Relaxed structures: GeSb4Te7

In GeSb4Te7, one Sb atom in 12 (site 2 of 2) was replaced by Cu, Mo or Ag. All runs used one cell of 36 atoms, in which the atoms and the lattice relaxed.

Cu substituting for Sb (site 2 of 2) in GeSb4Te7 (P-3m1), 1 in 12, relaxed in r2SCAN+rVV10:
{"group": "P31m", "cell": {"a": 7.316, "c": 24.117}, "sites": [["Cu", "1a", 0, 0, 0.3747], ["Ge", "3c", 0, 0.3327, 0.0015], ["Sb", "1a", 0, 0, 0.1554], ["Sb", "2b", "1/3", "2/3", 0.1562], ["Sb", "2b", "1/3", "2/3", 0.4175], ["Sb", "3c", 0, 0.6612, 0.5807], ["Sb", "3c", 0, 0.6662, 0.847], ["Te", "1a", 0, 0, 0.6531], ["Te", "1a", 0, 0, 0.9313], ["Te", "2b", "1/3", "2/3", 0.6545], ["Te", "2b", "1/3", "2/3", 0.9314], ["Te", "3c", 0, 0.3254, 0.5022], ["Te", "3c", 0, 0.3308, 0.2271], ["Te", "3c", 0, 0.333, 0.7756], ["Te", "3c", 0, 0.665, 0.3499], ["Te", "3c", 0, 0.666, 0.0713]]}

Cu substituting for Sb (site 2 of 2) in GeSb4Te7 (P-3m1), 1 in 12, relaxed in rVV10:
{"group": "P31m", "cell": {"a": 7.502, "c": 24.11}, "sites": [["Cu", "1a", 0, 0, 0.3756], ["Ge", "3c", 0, 0.3322, 0.0015], ["Sb", "1a", 0, 0, 0.1591], ["Sb", "2b", "1/3", "2/3", 0.1598], ["Sb", "2b", "1/3", "2/3", 0.4167], ["Sb", "3c", 0, 0.6593, 0.5819], ["Sb", "3c", 0, 0.666, 0.8432], ["Te", "1a", 0, 0, 0.6546], ["Te", "1a", 0, 0, 0.9293], ["Te", "2b", "1/3", "2/3", 0.6568], ["Te", "2b", "1/3", "2/3", 0.9295], ["Te", "3c", 0, 0.324, 0.5015], ["Te", "3c", 0, 0.3316, 0.2314], ["Te", "3c", 0, 0.3325, 0.771], ["Te", "3c", 0, 0.6663, 0.073], ["Te", "3c", 0, 0.6684, 0.3484]]}

Mo substituting for Sb (site 2 of 2) in GeSb4Te7 (P-3m1), 1 in 12, spin-polarized, relaxed in r2SCAN+rVV10:
{"group": "P31m", "cell": {"a": 7.368, "c": 23.957}, "sites": [["Ge", "3c", 0, 0.3339, 0.0009], ["Mo", "1a", 0, 0, 0.4235], ["Sb", "1a", 0, 0, 0.1559], ["Sb", "2b", "1/3", "2/3", 0.1544], ["Sb", "2b", "1/3", "2/3", 0.415], ["Sb", "3c", 0, 0.6673, 0.8468], ["Sb", "3c", 0, 0.6677, 0.5797], ["Te", "1a", 0, 0, 0.6504], ["Te", "1a", 0, 0, 0.9301], ["Te", "2b", "1/3", "2/3", 0.651], ["Te", "2b", "1/3", "2/3", 0.9302], ["Te", "3c", 0, 0.3136, 0.4945], ["Te", "3c", 0, 0.3334, 0.7753], ["Te", "3c", 0, 0.335, 0.2258], ["Te", "3c", 0, 0.6671, 0.0705], ["Te", "3c", 0, 0.6933, 0.3528]]}

Mo substituting for Sb (site 2 of 2) in GeSb4Te7 (P-3m1), 1 in 12, spin-polarized, relaxed in rVV10:
{"group": "P31m", "cell": {"a": 7.55, "c": 23.854}, "sites": [["Ge", "3c", 0, 0.3328, 0.0011], ["Mo", "1a", 0, 0, 0.4216], ["Sb", "1a", 0, 0, 0.1601], ["Sb", "2b", "1/3", "2/3", 0.1589], ["Sb", "2b", "1/3", "2/3", 0.4136], ["Sb", "3c", 0, 0.6669, 0.8427], ["Sb", "3c", 0, 0.6678, 0.5816], ["Te", "1a", 0, 0, 0.6533], ["Te", "1a", 0, 0, 0.9277], ["Te", "2b", "1/3", "2/3", 0.6538], ["Te", "2b", "1/3", "2/3", 0.9278], ["Te", "3c", 0, 0.3101, 0.4936], ["Te", "3c", 0, 0.3335, 0.77], ["Te", "3c", 0, 0.335, 0.2311], ["Te", "3c", 0, 0.6673, 0.0723], ["Te", "3c", 0, 0.6955, 0.3507]]}

Ag substituting for Sb (site 2 of 2) in GeSb4Te7 (P-3m1), 1 in 12, relaxed in r2SCAN+rVV10:
{"group": "P31m", "cell": {"a": 7.328, "c": 23.983}, "sites": [["Ag", "1a", 0, 0, 0.4168], ["Ge", "3c", 0, 0.3326, 0.0014], ["Sb", "1a", 0, 0, 0.1559], ["Sb", "2b", "1/3", "2/3", 0.1566], ["Sb", "2b", "1/3", "2/3", 0.4123], ["Sb", "3c", 0, 0.6637, 0.5787], ["Sb", "3c", 0, 0.6666, 0.8463], ["Te", "1a", 0, 0, 0.6515], ["Te", "1a", 0, 0, 0.9308], ["Te", "2b", "1/3", "2/3", 0.6525], ["Te", "2b", "1/3", "2/3", 0.9308], ["Te", "3c", 0, 0.3251, 0.4991], ["Te", "3c", 0, 0.3317, 0.2279], ["Te", "3c", 0, 0.3336, 0.7745], ["Te", "3c", 0, 0.6663, 0.0712], ["Te", "3c", 0, 0.6701, 0.3477]]}

Ag substituting for Sb (site 2 of 2) in GeSb4Te7 (P-3m1), 1 in 12, relaxed in rVV10:
{"group": "P31m", "cell": {"a": 7.522, "c": 23.941}, "sites": [["Ag", "1a", 0, 0, 0.4159], ["Ge", "3c", 0, 0.3324, 0.0015], ["Sb", "1a", 0, 0, 0.1601], ["Sb", "2b", "1/3", "2/3", 0.1603], ["Sb", "2b", "1/3", "2/3", 0.4113], ["Sb", "3c", 0, 0.6633, 0.58], ["Sb", "3c", 0, 0.6669, 0.8426], ["Te", "1a", 0, 0, 0.6534], ["Te", "1a", 0, 0, 0.9289], ["Te", "2b", "1/3", "2/3", 0.6547], ["Te", "2b", "1/3", "2/3", 0.9289], ["Te", "3c", 0, 0.3243, 0.4983], ["Te", "3c", 0, 0.3328, 0.2326], ["Te", "3c", 0, 0.3337, 0.77], ["Te", "3c", 0, 0.6667, 0.073], ["Te", "3c", 0, 0.6732, 0.3457]]}
